Relaxed structures: MoSeTe

In a sheet of MoSeTe, every Mo atom was replaced by V, Nb, Hf or W. Each began in the structure of MoSeTe, and the atoms and the in-plane lattice relaxed within its symmetry.

A sheet of MoSeTe, relaxed in PBE (CP2K):
6
Lattice="3.3843 0 0 0 6.0787 0 0 0 17.1732" pbc="T T F"
Te 2.538 0.471 6.483
Se 0.846 3.51 7.236
Mo 0.846 1.182 8.509
Mo 2.538 4.897 8.664
Se 2.538 2.569 9.937
Te 0.846 5.607 10.69

A sheet of VSeTe, spin-polarized, relaxed in PBEsol (VASP):
6
Lattice="3.2234 0 0 0 6.2303 0 0 0 17.053" pbc="T T F"
Se 0.806 3.58 6.826
Te 2.418 0.434 6.929
V 2.418 4.328 8.455
V 0.806 1.902 8.598
Te 0.806 5.796 10.124
Se 2.418 2.651 10.227

A sheet of VSeTe, spin-polarized, relaxed in PBE (CP2K) (doubtful):
6
Lattice="3.354 0 0 0 6.4456 0 0 0 17.053" pbc="T T F"
Te 2.516 0.445 6.918
Se 0.839 3.695 6.86
V 2.516 4.532 8.464
V 0.839 1.914 8.589
Te 0.839 6.001 10.135
Se 2.516 2.751 10.193

A sheet of NbSeTe, unstable to distortion according to a learned potential, relaxed in PBEsol (VASP):
6
Lattice="3.4791 0 0 0 6.0483 0 0 0 17.2314" pbc="T T F"
Te 2.609 0.488 6.719
Se 0.87 3.553 6.954
Nb 0.87 1.584 8.619
Nb 2.609 4.464 8.612
Se 2.609 2.495 10.278
Te 0.87 5.561 10.512

A sheet of NbSeTe, unstable to distortion according to a learned potential, relaxed in PBE (CP2K):
6
Lattice="3.5938 0 0 0 6.2039 0 0 0 17.2314" pbc="T T F"
Te 2.695 0.505 6.732
Se 0.898 3.649 6.961
Nb 0.898 1.642 8.617
Nb 2.695 4.562 8.615
Se 2.695 2.555 10.271
Te 0.898 5.699 10.499

A sheet of HfSeTe, relaxed in PBEsol (VASP):
6
Lattice="3.7982 0 0 0 6.5822 0 0 0 17.2849" pbc="T T F"
Te 2.849 0.531 6.833
Se 0.95 3.861 7.114
Hf 2.849 4.879 8.631
Hf 0.95 1.704 8.654
Se 2.849 2.722 10.171
Te 0.95 6.051 10.452

A sheet of WSeTe, relaxed in PBEsol (VASP):
6
Lattice="3.3471 0 0 0 5.9537 0 0 0 17.1957" pbc="T T F"
Te 2.51 0.473 6.501
Se 0.837 3.438 7.25
W 0.837 1.141 8.518
W 2.51 4.813 8.678
Se 2.51 2.516 9.946
Te 0.837 5.48 10.695

A sheet of HfSeTe, held on the lattice of MoSeTe, relaxed in PBEsol (VASP):
6
Lattice="3.3042 0 0 0 6.0045 0 0 0 17.1732" pbc="T T F"
Te 2.478 0.467 6.534
Se 0.826 3.482 6.87
Hf 0.826 1.537 8.598
Hf 2.478 4.467 8.575
Se 2.478 2.523 10.304
Te 0.826 5.538 10.639

A sheet of HfSeTe, held on the lattice of MoSeTe, relaxed in PBE (CP2K):
6
Lattice="3.3841 0 0 0 6.0793 0 0 0 17.1732" pbc="T T F"
Te 2.538 0.479 6.53
Se 0.846 3.536 6.878
Hf 0.846 1.559 8.597
Hf 2.538 4.52 8.577
Se 2.538 2.543 10.295
Te 0.846 5.6 10.643
